K2Sb2Ni2O7 (P-3m1)

The starting structure is that of K2Sb2Al2O7 (P-3m1), with Al replaced by Ni.

VASP relaxed the atoms and the lattice in PBE+U, with PBE PAW potentials (O, K_sv, Ni_pv, Sb), a 520 eV cutoff, Gaussian smearing of 0.05 eV, U = 6.2 eV on Ni d and 4×3×2 k-points along the computed cell's own vectors. r2SCAN was run once at that geometry, with no U, from the same starting spins. The spins are collinear and spin–orbit coupling is left out, so no moment has an orbital part. An atom's moment is the part within a sphere round it, so the atoms' moments needn't add up to the cell's. In a test, such moments on V to Ni lay typically 0.2 to 0.4 μB from measured ordered moments. In a test, a search of spin orders like the one below ended with antiparallel spins for three in four known antiferromagnets, and with parallel ones for seven in eight ferromagnets.

Computing times, on virtual CPUs of a shared server
Method | k-points | Work | Runs | Total CPU time
PBE+U (VASP) | 4×3×2 | 1 cell of 26 atoms, relaxed | 18 | 9.7 h
r2SCAN (VASP) | 4×3×2 | 1 cell of 26 atoms, fixed geometry | 1 | 60 min
A total includes any relaxation, mostly from another method's geometry, and further runs for band edges, spin states, other properties or references, whose cells and meshes can differ.

A machine-learned potential finds that the relaxed structure, once disturbed, distorts and gains about 6 meV per atom or more. The PBE+U formation energy is against the pure elements, each relaxed by the same method but with no U on Ni. It includes the fitted corrections of Wang et al. (2021) that the Materials Project uses: −0.687 eV for each O and −2.541 eV for each Ni. In a test on known compounds, such values lay typically 0.05 eV per atom from measured enthalpies, and over 0.18 in one case of ten. It doesn't show whether the crystal is stable against other compounds.

The crystal is trigonal (P-3m1). Its 26-atom cell in JSON:
{"lattice_angstrom": [[-5.8204, 0.0, 0.0], [0.0, 0.0, -8.2788], [0.0, -10.0812, 0.0]], "species": ["O", "O", "O", "O", "O", "O", "O", "O", "O", "O", "O", "O", "O", "O", "K", "K", "K", "K", "Ni", "Ni", "Ni", "Ni", "Sb", "Sb", "Sb", "Sb"], "fractional": [[0.5, 0.7053, 0.6727], [0.0, 0.2947, 0.8273], [0.2409, 0.2947, 0.5864], [0.7409, 0.7053, 0.9136], [0.0, 0.0, 0.0], [0.2591, 0.7053, 0.9136], [0.7591, 0.2947, 0.5864], [0.0, 0.7053, 0.1727], [0.5, 0.2947, 0.3273], [0.7409, 0.2947, 0.0864], [0.2409, 0.7053, 0.4136], [0.5, 0.0, 0.5], [0.7591, 0.7053, 0.4136], [0.2591, 0.2947, 0.0864], [0.0, 0.594, 0.6667], [0.5, 0.406, 0.8333], [0.5, 0.594, 0.1667], [0.0, 0.406, 0.3333], [0.0, 0.7833, 0.0], [0.0, 0.2167, 0.0], [0.5, 0.7833, 0.5], [0.5, 0.2167, 0.5], [0.0, 0.1577, 0.6667], [0.5, 0.8423, 0.8333], [0.5, 0.1577, 0.1667], [0.0, 0.8423, 0.3333]]}

Spin moments in μB, in the same order of atoms:
PBE+U: −0.13 −0.13 0.14 0.14 0.00 0.14 0.14 0.13 0.13 −0.14 −0.14 0.00 −0.14 −0.14 0.00 0.00 0.00 0.00 2.05 −2.05 −2.05 2.05 0.00 0.00 0.00 0.00
r2SCAN: −0.16 −0.16 0.17 0.17 0.00 0.17 0.17 0.16 0.16 −0.17 −0.17 0.00 −0.17 −0.17 0.00 0.00 0.00 0.00 1.86 −1.86 −1.86 1.86 0.00 0.00 0.00 0.00

Property | Method and value
Net spin moment of the 26-atom cell | PBE+U gives 0.00 μB, r2SCAN gives 0.00 μB
Formation energy | PBE+U gives −1.487 eV/atom
Volume | PBE+U gives 18.68 Å³ per atom

In PBE+U the state given has antiparallel spins that cancel, and a gap at the computed k-points. Its spins started with sizes of 1 μB on Ni. The cell was doubled to hold this order. The crystal was first relaxed from a start with parallel spins, and two other patterns of signs were then tried at that geometry. The lower lay 136 meV per atom of Ni below the first state, so it was relaxed in its turn and is the one given. The first had parallel spins, with a net moment of 12.00 μB for this cell. An order that wasn't tried may lie lower. The relaxation kept the symmetry of the atoms and their starting spins. Any distortions of under 0.02 Å were then averaged out.